Crystal record: SrRuNiO6 (P312)

The starting structure is a calculated one from the Alexandria database (agm005092852).

Method
We optimised the atoms and lattice with plane-wave r2SCAN in our DFT code, keeping the symmetry. We then ran the hybrid HSE06 (our DFT code) on the result. For comparison we relaxed it with PBEsol (our DFT code).

Computing times, on virtual CPUs of a shared AMD EPYC server
Method | k-points | One run
r2SCAN (our DFT code) | 7×7×6 | 90 s on 1 CPU
r2SCAN (VASP) | 7×7×6 | not given
PBEsol (our DFT code) | 7×7×6 | 52 s on 1 CPU
TASK (VASP) | 7×7×6 | not given
r2SCAN (our DFT code, second run) | 7×7×6 | 54 s on 1 CPU
HSE06 (our DFT code) | 7×7×6 | 74 s on 8 CPUs
HSE06 (VASP) | 4×4×3 | not given
PBEsol+DMFT (w2dynamics) | 8×8×6 | not given
One run is the wall time to compute the 9-atom cell from scratch, at fixed geometry with those k-points, plus any analysis of its bands, orbitals and charges, which differs between methods. DMFT's k-points and times are for primitive cells, which can have fewer atoms, and one run covers its bands and all the iterations of its loop.

r2SCAN tends to overstate a metal's moments. HSE06 tends to make a metal's bands too wide and its moments too large, so a GGA is often nearer to measurement. The density of states is a broadened average over interpolated bands, and can be 20% or more from the value at the Fermi level itself. Bulk SrRuNiO6 was computed with parallel spins. At its relaxed geometry under PBEsol, the lower of two antiparallel starts ends within 15 meV per magnetic atom, so the true order is left open. That test may not hold for r2SCAN, which finds much larger moments.

Structure
The crystal is trigonal (P312). Its primitive cell in fractional coordinates:
a, b, c = 4.997, 4.997, 5.376 Å; α, β, γ = 90°, 90°, 120°
O 0.6151 0.623 0.3053
O 0.377 0.3849 0.6947
O 0.377 0.016 0.3053
O 0.984 0.623 0.6947
O 0.984 0.3849 0.3053
O 0.6151 0.016 0.6947
Ni 0.6587 0.3413 0.5
Sr 0.992 0.008 0
Ru 0.3254 0.6746 0.5

Properties
Property | r2SCAN | HSE06 | PBEsol
Formation energy (eV/atom) | −1.477 | n/a | −1.363
Spin moment per atom (μB) | 0.22 | 0.22 | 0.22
Volume per atom (Å³) | 12.92 | n/a | 12.79
Bulk modulus (GPa) | n/a | n/a | 104
Density of states at E_F (states/eV per atom) | 0.42 | 0.27 | 0.55

It has no band gap in r2SCAN, and the states at the Fermi level are mainly O p and Ru d. It has none in HSE06 either. Dynamical mean-field theory (PBEsol+DMFT in w2dynamics; U = 8.9 eV and J = 0.93 eV on Ni d; U = 4.8 eV and J = 0.62 eV on Ru d; a static U of 8 eV on O p) describes the paramagnet at 600 K. Such results depend on U and J, and some true Mott insulators stay metals. The paramagnet is a bad metal, in which d electrons of Ru scatter too strongly to form quasiparticles, so it has no mass enhancement. It has unscreened d moments of up to 1.4 μB.

Stability
At 0 K, PBEsol finds no imaginary vibration at the zone centre.